Relaxed structures: SrAl2ZrO6

In SrAl2ZrO6, every Zr atom was replaced by Ti or Hf. Each began in the structure of SrAl2ZrO6, and the atoms and the lattice relaxed within its symmetry.

SrAl2TiO6 (P4/mmm), held on the lattice of SrAl2ZrO6, relaxed in r2SCAN (VASP):
{"group": "P4/mmm", "cell": {"a": 3.684, "c": 7.377}, "sites": [["Al", "2g", 0, 0, 0.243], ["O", "1a", 0, 0, 0], ["O", "1b", 0, 0, 0.5], ["O", "4i", 0, 0.5, 0.2151], ["Sr", "1d", 0.5, 0.5, 0.5], ["Ti", "1c", 0.5, 0.5, 0]]}
